Rb4K4Ag4As3P (Cm)

Rb4K4Ag4As3P was modelled from RbKAgP (P21/m) by replacing 75% of the P by As in an ordered pattern.

We optimised the atoms and lattice with plane-wave HSE06 in VASP, keeping the symmetry. For comparison we relaxed it with r2SCAN (VASP).

Computing times, on virtual CPUs of a shared Intel Xeon server
Method | k-points | One run
HSE06 (VASP) | 2×2×2 | 6.9 min on 16 CPUs
r2SCAN (VASP) | 4×3×3 | 5.4 min on 4 CPUs
CAM-B3LYP (VASP) | 2×2×2 | 6.6 min on 16 CPUs
One run is the wall time to compute the 16-atom cell from scratch, at fixed geometry with those k-points, plus any analysis of its bands, orbitals and charges, which differs between methods. Semilocal runs correct the energies, forces and stresses of HSE06 (VASP) for a coarse k-mesh, and a single run's time leaves them out.

The formation energy's elemental references include orthorhombic P. The HSE06 k-mesh is coarse, which can put its gap about 0.05 eV off.

The crystal is monoclinic (Cm). Its primitive cell in extended XYZ format, in Å:
16
Lattice="4.7564 0 6.416 -6.3976 6.156 0.0165 -6.3976 -6.156 0.0165" pbc="T T T"
As -5.297 -1.564 1.687
As -5.297 4.642 1.687
As -2.758 1.539 4.745
P -2.721 -4.617 4.785
K -2.006 -1.558 3.113
K -8.403 -1.52 3.13
K 0.376 1.539 3.339
K -6.055 1.539 3.365
Rb -4.776 -1.556 5.251
Rb 1.622 -1.522 5.235
Rb -9.644 1.539 1.248
Rb -3.241 1.539 1.192
Ag -1.654 -3.104 6.394
Ag -1.645 3.083 6.43
Ag -1.654 -6.13 6.394
Ag -1.645 -0.005 6.43

At 0 K, the machine-learned potential PET-OMAD-S+D3(BJ) finds no imaginary vibration at the zone centre.

Method | Band gap (eV) | Formation energy (eV/atom) | Volume per atom (Å³)
HSE06 | 1.77 | −0.411 | 31.65
r2SCAN | 1.47 | −0.473 | 30.96

In HSE06 the valence edge is mainly As p and Ag d. CAM-B3LYP typically makes a semiconductor's gap 2.5 eV too wide. The hybrid CAM-B3LYP in the program VASP disagrees on the band gap, giving 4.19 eV. The machine-learned potential PET-OMAD-S+D3(BJ) disagrees on the volume per atom, giving 27.69 Å³.